Pb3Hg2ZnTe6 (P3m1)

This crystal was built from Cd3Hg2ZnTe6 (P3m1; itself made from CdTe by substitution) by replacing Cd by Pb.

Structure relaxed by PBE in the program GPAW. Also run on that structure: the hybrid HSE06 (our DFT code). Relaxed separately: the machine-learned potential PET-MAD-S 1.6 and r2SCAN (our DFT code).

Computing times, on virtual CPUs of a shared Intel Xeon (Granite Rapids) server
Method | k-points | One run
PBE (GPAW) | 8×8×2 | not given
r2SCAN (our DFT code) | 8×8×2 | 2.6 min on 4 CPUs
HSE06 (our DFT code) | 4×4×1 | 3.1 min on 4 CPUs
PET-MAD-S 1.6 | n/a | under 1 s on 1 CPU
One run is the wall time to compute the 12-atom cell from scratch, at fixed geometry with those k-points, plus any analysis of its bands, orbitals and charges, which differs between methods.

A machine-learned potential finds that this structure, once disturbed, distorts and gains at least 64 meV per atom. Spin-orbit coupling is left out of the properties listed below, though the crystal holds Hg, Pb and Te.

Trigonal, P3m1 (No. 156), with a = 4.605 Å, c = 26.351 Å
Zn 1b (1/3, 2/3, 0.9929)
Pb 1c (2/3, 1/3, 0.1575), 1c (2/3, 1/3, 0.4972), 1b (1/3, 2/3, 0.6859)
Te 1b (1/3, 2/3, 0.0982), 1c (2/3, 1/3, 0.2892), 1b (1/3, 2/3, 0.4386), 1c (2/3, 1/3, 0.6260), 1b (1/3, 2/3, 0.8167), 1c (2/3, 1/3, 0.9672)
Hg 1b (1/3, 2/3, 0.3263), 1c (2/3, 1/3, 0.8542)

Zn has 4 Te at 2.74 to 2.78 Å; Hg has 4 Te at 2.83 to 2.98 Å.

At 0 K, PET-MAD-S 1.6 finds a vibration that is very soft or unstable.

Band gap (eV): PBE gives 0.33, HSE06 gives 0.83, r2SCAN gives 0.47
Formation energy (eV/atom): PBE gives −0.232, PET-MAD-S 1.6 gives −0.299, r2SCAN gives −0.279
Volume per atom (Å³): PBE gives 40.32, PET-MAD-S 1.6 gives 39.59, r2SCAN gives 39.39
Harmonic-mean electron mass (m_e): PBE gives 0.146
Harmonic-mean hole mass (m_e): PBE gives 0.22, r2SCAN gives 0.23

In PBE the gap is direct; the valence edge is mainly Te p.